Relaxed structures: BaAg2SiSTe3

One point defect at a time was put into BaAg2SiSTe3: S-on-Si antisite; Ag vacancy (site 2 of 2); S-on-Te antisite (site 2 of 3). The perfect cell has 32 atoms. Its lattice was held, and the atoms relaxed.

A neutral S-on-Si antisite in BaAg2SiSTe3 (P1), 32-atom cell, relaxed in PBEsol:
32
Lattice="7.3115 -6.8271 -0.1271 0.2454 -0.3677 10.2285 -9.1027 -3.5144 -4.9642" pbc="T T T"
Ba -5.907 -4.378 -2.769
S -2.974 -7.319 -2.631
S 1.411 -7.174 -2.347
Te -1.769 -9.825 -2.229
S -5.032 -7.338 -2.156
Te -1.746 -6.111 -0.683
Te 4.604 -5.86 -0.701
Ag 0.893 -7.076 0.108
Ag -0.112 -0.09 0.2
Te 0.759 -2.848 0.325
Te -5.556 -2.982 0.522
Ag 2.651 -4.82 0.873
Ag -3.574 -4.983 0.984
Ba -2.181 -8.015 2.313
Ba 4.097 -7.733 2.277
Si -0.05 -3.855 2.479
Te 0.841 -6.222 2.686
Si -6.338 -4.02 2.686
S -2.159 -3.793 2.738
Te -5.367 -6.354 2.883
S -8.447 -4.072 2.948
Te 1.048 -2.586 4.385
Te -5.372 -2.68 4.596
Ag -2.695 -3.706 5.209
Te -1.609 -6.387 5.321
Ag 3.618 -3.651 5.272
Te 4.49 -6.404 5.489
Ag -0.842 -1.547 6.058
Ag -0.067 -8.526 6.164
Ba 0.618 -4.635 7.349
Si 3.767 -7.519 7.636
Te -2.579 -3.034 7.863

A neutral Ag vacancy (site 2 of 2) in BaAg2SiSTe3 (P1), 32-atom cell, relaxed in PBEsol:
31
Lattice="7.3115 -6.8271 -0.1271 0.2454 -0.3677 10.2285 -9.1027 -3.5144 -4.9642" pbc="T T T"
Ba -6.099 -4.104 -2.702
Si -2.808 -7.219 -2.585
Te -2.003 -9.599 -2.403
S 1.373 -7.323 -2.42
S -4.919 -7.055 -2.288
Te 4.555 -5.867 -0.73
Te -1.725 -6.024 -0.632
Ag 0.963 -7.002 0.043
Ag -0.202 -0.176 0.117
Te 0.752 -2.848 0.376
Te -5.579 -2.956 0.549
Ag -3.638 -4.946 0.972
Ag 2.745 -4.798 0.981
Ba -2.166 -7.947 2.348
Ba 4.13 -7.899 2.288
Si -0.011 -3.909 2.535
Te 0.953 -6.251 2.684
Si -6.304 -4.024 2.717
Te -5.386 -6.399 2.797
S -2.122 -3.968 2.805
S -8.428 -4.032 2.935
Te 1.033 -2.619 4.437
Te -5.363 -2.695 4.613
Ag 3.717 -3.652 5.13
Ag -2.854 -3.887 5.247
Te -1.785 -6.484 5.536
Te 4.515 -6.421 5.482
Ag -0.858 -1.615 6.106
Ba 0.666 -4.716 7.368
Si 3.716 -7.536 7.619
Te -2.57 -3.035 7.868

A neutral S-on-Te antisite (site 2 of 3) in BaAg2SiSTe3 (P1), 32-atom cell, relaxed in PBEsol:
32
Lattice="7.3115 -6.8271 -0.1271 0.2454 -0.3677 10.2285 -9.1027 -3.5144 -4.9642" pbc="T T T"
Ba -5.964 -4.387 -2.68
Si -2.815 -7.317 -2.533
Te -1.886 -9.669 -2.331
S 1.411 -7.159 -2.341
S -4.927 -7.32 -2.249
Te 4.575 -5.853 -0.728
Te -1.81 -5.984 -0.646
Ag 0.859 -6.918 0.101
Ag -0.114 -0.085 0.139
Te 0.712 -2.839 0.38
Te -5.656 -2.878 0.537
Ag 2.685 -4.749 0.865
Ag -3.705 -4.913 1.004
Ba 4.021 -7.773 2.282
Ba -2.037 -7.868 2.368
S 0.774 -6.055 2.437
Si -0.01 -4.045 2.478
Si -6.353 -4.043 2.667
Te -5.392 -6.387 2.834
S -2.121 -3.929 2.789
S -8.466 -4.035 2.926
Te 1.046 -2.79 4.413
Te -5.311 -2.776 4.585
Ag 3.708 -3.697 5.203
Ag -2.641 -3.774 5.253
Te 4.577 -6.418 5.479
Te -1.816 -6.544 5.576
Ag -0.807 -1.626 6.05
Ag 0.097 -8.549 6.087
Ba 0.617 -4.621 7.413
Si 3.772 -7.512 7.606
Te -2.604 -3.033 7.884
